Relaxed structures: IrAl

In IrAl, a fraction x of the Ir atoms was replaced by Rh. Every composition used one cell of 6 atoms with 3 of these sites, and the atoms and the lattice relaxed.

IrAl (R-3m), relaxed in PBE (VASP):
{"group": "R-3m", "cell": {"a": 4.266, "c": 5.223}, "sites": [["Al", "3a", 0, 0, 0], ["Ir", "3b", 0, 0, 0.5]]}

IrAl (started in R-3m), relaxed in LAK (VASP):
{"group": "Pm-3m", "cell": {"a": 3.002}, "sites": [["Al", "1a", 0, 0, 0], ["Ir", "1b", 0.5, 0.5, 0.5]]}

Ir2RhAl3 (P-3m1), relaxed in LAK (VASP):
{"group": "P-3m1", "cell": {"a": 4.248, "c": 5.203}, "sites": [["Al", "1a", 0, 0, 0], ["Al", "2d", "1/3", "2/3", 0.6675], ["Ir", "2d", "1/3", "2/3", 0.168], ["Rh", "1b", 0, 0, 0.5]]}

RhAl (R-3m), relaxed in LAK (VASP):
{"group": "R-3m", "cell": {"a": 4.251, "c": 5.209}, "sites": [["Al", "3a", 0, 0, 0], ["Rh", "3b", 0, 0, 0.5]]}
